Magnetic moments of MnCoGe (Pnma)

The starting structure is Materials Project mp-21286.

VASP relaxed the atoms and the lattice in PBE, with PBE PAW potentials (Mn_pv, Co, Ge_d), a 520 eV cutoff, Gaussian smearing of 0.1 eV and 5×7×4 k-points along the computed cell's own vectors. The spins are collinear and spin–orbit coupling is left out, so no moment has an orbital part. An atom's moment is the part within a sphere round it, so the atoms' moments needn't add up to the cell's. In a test, such moments on V to Ni lay typically 0.2 to 0.4 μB from measured ordered moments. In a test, a search of spin orders like the one below ended with antiparallel spins for three in four known antiferromagnets, and with parallel ones for seven in eight ferromagnets.

Computing times, on virtual CPUs of a shared server
Method | k-points | Work | Runs | Total CPU time
PBE (VASP) | 5×7×4 | 1 cell of 12 atoms, relaxed | 6 | 4.2 h
A total includes any relaxation, mostly from another method's geometry, and further runs for band edges, spin states, other properties or references, whose cells and meshes can differ.

The PBE formation energy is against the pure elements, each relaxed by the same method, and has no fitted corrections. In a test on known compounds, such values lay typically 0.05 eV per atom from measured enthalpies, and over 0.18 in one case of ten. It doesn't show whether the crystal is stable against other compounds.

The crystal is orthorhombic, Pnma (No. 62), with a = 5.827 Å, b = 3.784 Å, c = 7.074 Å. These and the sites are of the conventional cell, and the computed one has 12 atoms.

Element | Site | Position | Spin moment in PBE (μB)
Mn | 4c | 0.0301, 1/4, 0.8093 | 3.18
Co | 4c | 0.1595, 1/4, 0.4404 | 0.67
Ge | 4c | 0.2602, 1/4, 0.1206 | −0.12

Property | Method and value
Net spin moment of the 12-atom cell | PBE gives 14.98 μB
Formation energy | PBE gives −0.185 eV/atom
Volume | PBE gives 13.00 Å³ per atom

In PBE the state given has parallel spins, and no gap or one of under 0.1 eV. Its spins started with sizes of 4 μB on Mn and 2.5 μB on Co. The crystal was first relaxed from a start with parallel spins, and two other patterns of signs were then tried at that geometry. The first state is the one given. The nearest other had antiparallel spins that cancel, and lay 36 meV per atom of Co or Mn above it. An order that wasn't tried may lie lower. The relaxation kept the symmetry of the atoms and their starting spins. Any distortions of under 0.02 Å were then averaged out.

The measured lattice constant b is 3.8132 Å at 1 K (Miao et al., 2020; one of 2 reports), while PBE gives 3.784 Å. The measured lattice constant a is 5.9192 Å at 1 K (Miao et al., 2020; one of 2 reports), while PBE gives 5.827 Å. The measured lattice constant c is 7.059 Å at 295 K (Chen et al., 2021; one of 2 reports), while PBE gives 7.074 Å. The measured saturation moment per atom is 1.29 μB at 2 K (Chen et al., 2021; the middle of 3 reports; it includes the orbital moment), while PBE gives 1.25 μB. The measured ordered moment of Mn is 3.54 μB at 1 K (Miao et al., 2020; it includes the orbital moment). The measured ordered moment of Co is 0.63 μB at 1 K (Miao et al., 2020; it includes the orbital moment).